Magnetic moments of BaNi3Tl6 (Cmcm)

The starting structure is that of BaRu3Sn6 (Cmcm), with Ru replaced by Ni, and Sn replaced by Tl.

VASP relaxed the atoms and the lattice in PBE, with PBE PAW potentials (Ni_pv, Ba_sv_GW, Tl_d), a 520 eV cutoff, Gaussian smearing of 0.1 eV and 4×4×6 k-points along the computed cell's own vectors. The spins are collinear and spin–orbit coupling is left out, so no moment has an orbital part. An atom's moment is the part within a sphere round it, so the atoms' moments needn't add up to the cell's.

Computing times, on virtual CPUs of a shared Intel Xeon server
Method | k-points | Work | Runs | Total CPU time
PBE (VASP) | 4×4×6 | 1 cell of 20 atoms, relaxed | 6 | 23 h
A total includes any relaxation, mostly from another method's geometry, and further runs for band edges, spin states, other properties or references, whose cells and meshes can differ.

The PBE formation energy is against the pure elements, each relaxed by the same method, and has no fitted corrections. In a test on known compounds, such values lay typically 0.05 eV per atom from measured enthalpies, and over 0.18 in one case of ten. It doesn't show whether the crystal is stable against other compounds.

The crystal is orthorhombic, Cmcm (No. 63), with a = 8.016 Å, b = 26.702 Å, c = 4.526 Å. These and the sites are of the conventional cell, and the computed one has 20 atoms.

Element | Site | Position | Spin moment in PBE (μB)
Ni | 8g | 0.1675, 0.2215, 1/4 | 0.00
Ni | 4c | 0, 0.0357, 1/4 | 0.00
Ba | 4c | 0, 0.5900, 1/4 | 0.00
Tl | 4c | 0, 0.1330, 1/4 | 0.00
Tl | 8g | 0.2037, 0.0461, 3/4 | 0.00
Tl | 4c | 0, 0.7427, 1/4 | 0.00
Tl | 8g | 0.2113, 0.3272, 1/4 | 0.00

Net spin moment of the 20-atom cell: PBE gives 0.00 μB
Formation energy: PBE gives −0.006 eV/atom
Volume: PBE gives 24.22 Å³ per atom

In PBE the state given has no atom with a moment of 0.1 μB or more, and no gap or one of under 0.1 eV. Its spins started with sizes of 1.5 μB on Ni. The crystal was first relaxed from a start with parallel spins, and two other patterns of signs were then tried at that geometry. Both ended with much the same moments as the first. An order that wasn't tried may lie lower. The relaxation kept the symmetry of the atoms and their starting spins. Any distortions of under 0.02 Å were then averaged out.